EuGa2Al2O7 (C2/c)

The starting structure is that of CaGa4O7 (C2/c), with Ca replaced by Eu, and the Ga on one of its sites replaced by Al.

Method
VASP relaxed the atoms and the lattice in PBE+U, with PBE PAW potentials (O, Al, Ga_d, Eu), a 520 eV cutoff, Gaussian smearing of 0.05 eV, U = 6 eV on Eu f and 3×3×4 k-points along the computed cell's own vectors. The spins are collinear and spin–orbit coupling is left out, so no moment has an orbital part. An atom's moment is the part within a sphere round it, so the atoms' moments needn't add up to the cell's. In a test, a search of spin orders like the one below ended with antiparallel spins for three in four known antiferromagnets, and with parallel ones for seven in eight ferromagnets.

Computing times, on virtual CPUs of a shared Intel Xeon server
Method | k-points | Work | Runs | Total CPU time
PBE+U (VASP) | 3×3×4 | 1 cell of 24 atoms, relaxed | 4 | 3.4 h
A total includes any relaxation, mostly from another method's geometry, and further runs for band edges, spin states, other properties or references, whose cells and meshes can differ.

The PBE+U formation energy is against the pure elements, each relaxed by the same method. It includes the fitted corrections of Wang et al. (2021) that the Materials Project uses: −0.687 eV for each O. In a test on known compounds, such values lay typically 0.05 eV per atom from measured enthalpies, and over 0.18 in one case of ten. It doesn't show whether the crystal is stable against other compounds.

Structure
The crystal is monoclinic (C2/c). Its 24-atom cell in POSCAR format:
EuGa2Al2O7
1.0
6.7089 -4.6048 -0.0359
6.7089 4.6048 -0.0359
-1.4913 0 5.4855
O Al Ga Eu
14 4 4 2
Direct
0.9773 0.0227 0.75
0.0227 0.9773 0.25
0.8857 0.3598 0.1567
0.6402 0.1143 0.3433
0.1143 0.6402 0.8433
0.3598 0.8857 0.6567
0.3326 0.433 0.4353
0.567 0.6674 0.0647
0.6674 0.567 0.5647
0.433 0.3326 0.9353
0.2394 0.1302 0.0857
0.8698 0.7606 0.4143
0.7606 0.8698 0.9143
0.1302 0.2394 0.5857
0.0606 0.1785 0.2598
0.8215 0.9394 0.2402
0.9394 0.8215 0.7402
0.1785 0.0606 0.7598
0.7598 0.5799 0.3026
0.4201 0.2402 0.1974
0.5799 0.7598 0.8026
0.2402 0.4201 0.6974
0.3053 0.6947 0.25
0.6947 0.3053 0.75

Spin moments in μB, in the same order of atoms:
PBE+U: −0.01 −0.01 −0.01 −0.01 −0.01 −0.01 −0.01 −0.01 −0.01 −0.01 0.00 0.00 0.00 0.00 0.00 0.00 0.00 0.00 0.00 0.00 0.00 0.00 6.73 6.73

Results
Property | Method and value
Net spin moment of the 24-atom cell | PBE+U gives 14.00 μB
Formation energy | PBE+U gives −2.953 eV/atom
Volume | PBE+U gives 14.10 Å³ per atom

In PBE+U the state given has parallel spins, and a gap at the computed k-points. Its spins started with sizes of 7 μB on Eu. The crystal was first relaxed from a start with parallel spins, and one other pattern of signs was then tried at that geometry. The first state is the one given. The other had antiparallel spins that cancel, and lay within 1 meV per atom of Eu of it, above or below. So small a difference leaves the true order open. The relaxation kept the symmetry of the atoms and their starting spins. Any distortions of under 0.02 Å were then averaged out.